Ho2V3Au (P63/mmc)

The starting structure is that of Sc2Fe3Si (P63/mmc), with Sc replaced by Ho, Fe replaced by V, and Si replaced by Au.

VASP relaxed the atoms and the lattice in PBE, with PBE PAW potentials (V_pv, Ho_3, Au), a 520 eV cutoff, Gaussian smearing of 0.1 eV and 6×6×3 k-points along the computed cell's own vectors. The spins are collinear and spin–orbit coupling is left out, so no moment has an orbital part. An atom's moment is the part within a sphere round it, so the atoms' moments needn't add up to the cell's. In a test, a search of spin orders like the one below ended with antiparallel spins for three in four known antiferromagnets, and with parallel ones for seven in eight ferromagnets.

Computing times, on virtual CPUs of a shared Intel Xeon server
Method | k-points | Work | Runs | Total CPU time
PBE (VASP) | 6×6×3 | 1 cell of 12 atoms, relaxed | 6 | 4.8 h
A total includes any relaxation, mostly from another method's geometry, and further runs for band edges, spin states, other properties or references, whose cells and meshes can differ.

A machine-learned potential finds that the relaxed structure, once disturbed, distorts and gains about 11 meV per atom or more. The 4f electrons of Ho are frozen in the core, as in Ho³⁺, so no computed moment includes theirs. By Hund's rules the free ion has 10 μB, from spin and orbit together, and a crystal's field can lower that. The PBE formation energy is against the pure elements, each relaxed by the same method, and has no fitted corrections. In a test on known compounds, such values lay typically 0.05 eV per atom from measured enthalpies, and over 0.18 in one case of ten. It doesn't show whether the crystal is stable against other compounds.

The crystal is hexagonal, P63/mmc (No. 194), with a = 5.256 Å, c = 9.458 Å. These and the sites are of the conventional cell, and the computed one has 12 atoms.

Element | Site | Position | Spin moment in PBE, without the 4f electrons of Ho (μB)
V | 6h | 0.1796, 0.3592, 1/4 | 0.00
Ho | 4f | 2/3, 1/3, 0.0628 | 0.00
Au | 2a | 0, 0, 0 | 0.00

Property | Method and value
Net spin moment of the 12-atom cell, without the 4f electrons of Ho | PBE gives 0.00 μB
Formation energy | PBE gives −0.064 eV/atom
Volume | PBE gives 18.85 Å³ per atom

In PBE the state given has no atom with a moment of 0.1 μB or more, and no gap or one of under 0.1 eV. Its spins started with sizes of 2.5 μB on V. The crystal was first relaxed from a start with parallel spins, and two other patterns of signs were then tried at that geometry. The first state is the one given. The nearest other had antiparallel spins that cancel, and lay within 1 meV per atom of V of it, above or below. So small a difference leaves the true order open. The relaxation kept the symmetry of the atoms and their starting spins. Any distortions of under 0.02 Å were then averaged out.